Computed properties of V2GeSn (R3m)

This crystal was built from Si2GeSn (R3m; itself made from Si by substitution) by replacing Si by V.

Structure relaxed by PBEsol in the program GPAW. Relaxed separately: the machine-learned potential SevenNet-0 and PBE (VASP).

Computing times, on virtual CPUs of a shared server
Method | k-points | One run
PBEsol (GPAW) | 11×11×11 | 80 s on 4 CPUs
PBE (VASP) | 11×11×11 | not given
SevenNet-0 | n/a | under 1 s on 1 CPU
One run is the wall time to compute the 4-atom cell from scratch, at fixed geometry with those k-points, plus any analysis of its bands, orbitals and charges, which differs between methods.

An atom moved by 1.3 Å as the cell relaxed, so its bonds may not be those that it was built with. The cell's proportions changed by 73% as it relaxed. A machine-learned potential finds that this structure, once disturbed, distorts and gains at least 330 meV per atom. The density of states is a broadened average over interpolated bands, and can be 20% or more from the value at the Fermi level itself. The Fermi velocity is from interpolated bands, which at times puts it 10 to 20% too low.

The crystal is trigonal (R3m). Its primitive cell in POSCAR format:
V2GeSn
1.0
-4.4823 0 0
-2.2412 3.8818 0
2.2412 -1.2939 -4.2692
V Ge Sn
2 1 1
Direct
0.1451 0.1451 0.4354
0.9694 0.9694 0.9081
0.7787 0.7787 0.3361
0.3568 0.3568 0.0704

Property | PBEsol | SevenNet-0 | PBE
Formation energy (eV/atom) | 0.427 | 0.354 | 0.452
Volume per atom (Å³) | 18.57 | 19.44 | 19.56
Density of states at E_F (states/eV per atom) | 0.92 | n/a | 0.91
Highest phonon at Γ (cm⁻¹) | n/a | 244 | n/a
Mean Fermi velocity (10⁵ m/s) | 3.0 | n/a | 3.0

It has no band gap in PBEsol, and the states at the Fermi level are mainly V d.

At 0 K, local-orbital PBE in the program SIESTA finds it unstable against strain. In PBEsol it is unstable against its elements.